Relaxed structures: Ge2BiSbSe5

One point defect at a time was put into Ge2BiSbSe5: Bi-on-Ge antisite (site 1 of 2); Sb vacancy; Bi-on-Sb antisite. The perfect cell has 36 atoms. Its lattice was held, and the atoms relaxed.

Ge2BiSbSe5 (Cm), relaxed in r2SCAN:
{"group": "Cm", "cell": {"a": 12.872, "b": 5.76, "c": 9.09, "beta": 132.58}, "sites": [["Bi", "2a", 0.1766, 0.5, 0.7819], ["Ge", "2a", 0.0712, 0, 0.3461], ["Ge", "2a", 0.485, 0, 0.9676], ["Sb", "2a", 0.3166, 0, 0.2141], ["Se", "2a", 0.0099, 0, 0.0206], ["Se", "2a", 0.0912, 0.5, 0.3937], ["Se", "2a", 0.2304, 0, 0.8397], ["Se", "2a", 0.3133, 0.5, 0.2118], ["Se", "2a", 0.4058, 0, 0.6244]]}

A neutral Bi-on-Ge antisite (site 1 of 2) in Ge2BiSbSe5 (Cm), 36-atom cell, relaxed in r2SCAN:
36
Lattice="6.5617 5.7595 6.2907 6.5617 -5.7595 6.2907 6.8332 -5.7595 -6.5784" pbc="T T T"
Se 8.178 -5.76 -2.851
Sb 8.213 -2.882 -2.901
Se 10.887 -8.657 -1.447
Se 10.887 -2.862 -1.447
Ge 13.16 -8.674 -0.292
Ge 13.16 -2.845 -0.292
Se 6.85 -2.948 -0.116
Se 0.125 0 0.017
Se 9.28 -5.76 1.125
Ge 9.022 -2.902 1.173
Se 9.318 0 1.181
Ge 2.298 0 1.26
Se 12.252 -8.643 2.162
Se 12.252 -2.876 2.162
Bi 11.845 -5.76 2.371
Se 5.53 0 2.453
Bi 11.933 0 2.502
Bi 5.201 -2.886 2.654
Sb 14.774 -2.878 3.39
Se 14.741 -5.76 3.451
Sb 8.007 -5.76 3.559
Se 8.042 -2.884 3.612
Sb 8.064 0 3.638
Se 8.042 2.884 3.612
Se 10.679 -5.76 4.868
Se 10.76 0 4.999
Bi 13.144 -5.76 6.096
Se 13.411 -2.812 6.175
Ge 13.007 0 6.166
Se 6.705 0 6.294
Ge 15.583 -2.858 7.464
Ge 8.867 0 7.512
Se 9.185 -2.874 7.583
Se 9.185 2.874 7.583
Se 12.085 0 8.598
Bi 11.762 -2.873 8.945

A neutral Bi-on-Ge antisite (site 1 of 2) in Ge2BiSbSe5 (Cm), 36-atom cell, relaxed in PBEsol:
36
Lattice="6.3891 5.6893 6.275 6.3891 -5.6893 6.275 6.5034 -5.6893 -6.4054" pbc="T T T"
Sb 7.9 -2.85 -2.707
Se 7.883 -5.689 -2.625
Se 10.356 -8.565 -1.25
Se 10.356 -2.814 -1.25
Ge 12.742 -8.545 -0.098
Ge 12.742 -2.833 -0.098
Se 6.553 -2.929 -0.042
Se 0.084 0 0.019
Se 8.933 -5.689 1.137
Ge 8.84 -2.867 1.17
Ge 2.376 0 1.169
Se 9.009 0 1.193
Se 11.684 -8.535 2.304
Se 11.684 -2.844 2.304
Bi 11.508 -5.689 2.474
Se 5.194 0 2.526
Bi 11.614 0 2.56
Bi 5.089 -2.851 2.651
Sb 7.733 -5.689 3.607
Se 14.249 -5.689 3.603
Sb 14.289 -2.84 3.568
Se 7.795 -2.847 3.706
Sb 7.825 0 3.682
Se 7.795 2.847 3.706
Se 10.196 -5.689 5.007
Se 10.309 0 5.089
Bi 12.729 -5.689 6.186
Se 12.942 -2.76 6.233
Ge 12.671 0 6.225
Se 6.478 0 6.275
Ge 15.229 -2.822 7.445
Ge 8.782 0 7.384
Se 8.904 -2.844 7.496
Se 8.904 2.844 7.496
Se 11.592 0 8.626
Bi 11.478 -2.838 8.926

A neutral Sb vacancy in Ge2BiSbSe5 (Cm), 36-atom cell, relaxed in r2SCAN:
35
Lattice="6.5617 5.7595 6.2907 6.5617 -5.7595 6.2907 6.8332 -5.7595 -6.5784" pbc="T T T"
Se 8.218 -5.76 -2.9
Sb 8.231 -2.878 -2.942
Se 10.946 -8.543 -1.439
Se 10.946 -2.976 -1.439
Ge 13.185 -8.578 -0.337
Ge 13.185 -2.941 -0.337
Se 6.824 -2.787 -0.117
Ge 6.301 0 -0.059
Se 9.334 0 1.147
Se 9.376 -5.76 1.16
Ge 2.26 0 1.239
Ge 8.878 -2.612 1.27
Se 12.297 -8.647 2.138
Se 12.297 -2.872 2.138
Se 5.38 0 2.203
Bi 11.899 -5.76 2.383
Bi 11.787 0 2.507
Bi 5.294 -2.808 2.666
Sb 14.793 -2.882 3.349
Se 14.809 -5.76 3.451
Sb 8.082 -5.76 3.552
Se 8.009 -2.897 3.623
Se 8.009 2.897 3.623
Se 10.74 -5.76 4.946
Se 10.869 0 5.086
Se 13.386 -2.973 6.173
Ge 13.049 0 6.161
Se 6.66 -5.76 6.263
Se 6.69 0 6.325
Ge 15.439 -3.147 7.561
Se 9.175 -2.873 7.574
Ge 8.813 0 7.573
Se 9.175 2.873 7.574
Se 12.172 0 8.591
Bi 11.856 -2.952 8.957

A neutral Sb vacancy in Ge2BiSbSe5 (Cm), 36-atom cell, relaxed in PBEsol:
35
Lattice="6.3891 5.6893 6.275 6.3891 -5.6893 6.275 6.5034 -5.6893 -6.4054" pbc="T T T"
Se 7.857 -5.689 -2.737
Sb 7.937 -2.849 -2.682
Se 10.431 -8.453 -1.249
Se 10.431 -2.926 -1.249
Ge 12.821 -8.528 -0.11
Ge 12.821 -2.85 -0.11
Se 6.562 -2.83 -0.08
Ge 6.23 0 -0.004
Se 9.002 -5.689 1.198
Ge 8.758 -2.723 1.226
Ge 2.32 0 1.189
Se 8.84 0 1.25
Se 4.957 0 2.177
Se 11.75 -8.552 2.264
Se 11.75 -2.826 2.264
Bi 11.536 -5.689 2.453
Bi 11.285 0 2.61
Bi 5.194 -2.791 2.686
Se 14.302 -5.689 3.612
Sb 14.326 -2.84 3.593
Sb 7.827 -5.689 3.66
Se 7.814 -2.859 3.688
Se 7.814 2.859 3.688
Se 10.294 -5.689 5.065
Se 10.351 0 5.21
Se 12.951 -2.86 6.195
Ge 12.618 0 6.195
Se 6.427 -5.689 6.26
Se 6.511 0 6.269
Ge 15.147 -2.967 7.501
Se 8.906 -2.864 7.486
Ge 8.688 0 7.477
Se 8.906 2.864 7.486
Se 11.689 0 8.621
Bi 11.583 -2.899 8.96

A neutral Bi-on-Sb antisite in Ge2BiSbSe5 (Cm), 36-atom cell, relaxed in r2SCAN:
36
Lattice="6.5617 5.7595 6.2907 6.5617 -5.7595 6.2907 6.8332 -5.7595 -6.5784" pbc="T T T"
Sb 8.183 -2.885 -2.867
Se 8.185 -5.76 -2.847
Se 10.903 -8.62 -1.447
Se 10.903 -2.899 -1.447
Ge 13.169 -8.663 -0.301
Ge 13.169 -2.856 -0.301
Se 6.842 -2.875 -0.147
Ge 6.47 0 -0.119
Se 0.122 0 -0.002
Ge 9.001 -2.856 1.11
Se 9.345 0 1.106
Se 9.307 -5.76 1.159
Ge 2.285 0 1.266
Se 12.268 -8.639 2.169
Se 12.268 -2.88 2.169
Se 5.516 0 2.299
Bi 11.857 -5.76 2.52
Bi 11.866 0 2.464
Bi 5.166 -2.872 2.632
Se 14.732 -5.76 3.449
Sb 14.745 -2.875 3.424
Sb 8.057 -5.76 3.566
Se 8.034 -2.915 3.577
Se 8.034 2.915 3.577
Bi 8.079 0 3.667
Se 10.76 -5.76 4.997
Se 10.796 0 4.986
Se 13.404 -2.884 6.143
Ge 13.071 0 6.157
Se 6.71 0 6.315
Ge 15.563 -2.904 7.401
Se 9.165 -2.88 7.591
Ge 8.864 0 7.592
Se 9.165 2.88 7.591
Se 12.136 0 8.601
Bi 11.727 -2.888 8.923

A neutral Bi-on-Sb antisite in Ge2BiSbSe5 (Cm), 36-atom cell, relaxed in PBEsol:
36
Lattice="6.3891 5.6893 6.275 6.3891 -5.6893 6.275 6.5034 -5.6893 -6.4054" pbc="T T T"
Sb 7.859 -2.846 -2.697
Se 7.857 -5.689 -2.649
Se 10.377 -8.508 -1.256
Se 10.377 -2.871 -1.256
Ge 12.736 -8.543 -0.123
Se 6.551 -2.842 -0.069
Ge 12.736 -2.835 -0.123
Ge 6.307 0 -0.039
Ge 8.803 -2.833 1.12
Se 8.994 0 1.097
Se 8.974 -5.689 1.164
Ge 2.332 0 1.195
Se 11.713 -8.534 2.3
Se 11.713 -2.845 2.3
Se 5.22 0 2.342
Bi 11.497 -5.689 2.606
Bi 5.053 -2.846 2.63
Bi 11.505 0 2.572
Se 14.251 -5.689 3.63
Sb 14.248 -2.843 3.578
Sb 7.808 -5.689 3.652
Se 7.793 -2.883 3.687
Bi 7.814 0 3.687
Se 7.793 2.883 3.687
Se 10.316 -5.689 5.106
Se 10.368 0 5.115
Se 12.94 -2.847 6.206
Ge 12.731 0 6.233
Se 6.473 -5.689 6.268
Se 6.477 0 6.312
Ge 15.193 -2.856 7.395
Se 8.898 -2.843 7.497
Ge 8.736 0 7.496
Se 8.898 2.843 7.497
Se 11.662 0 8.638
Bi 11.442 -2.844 8.905
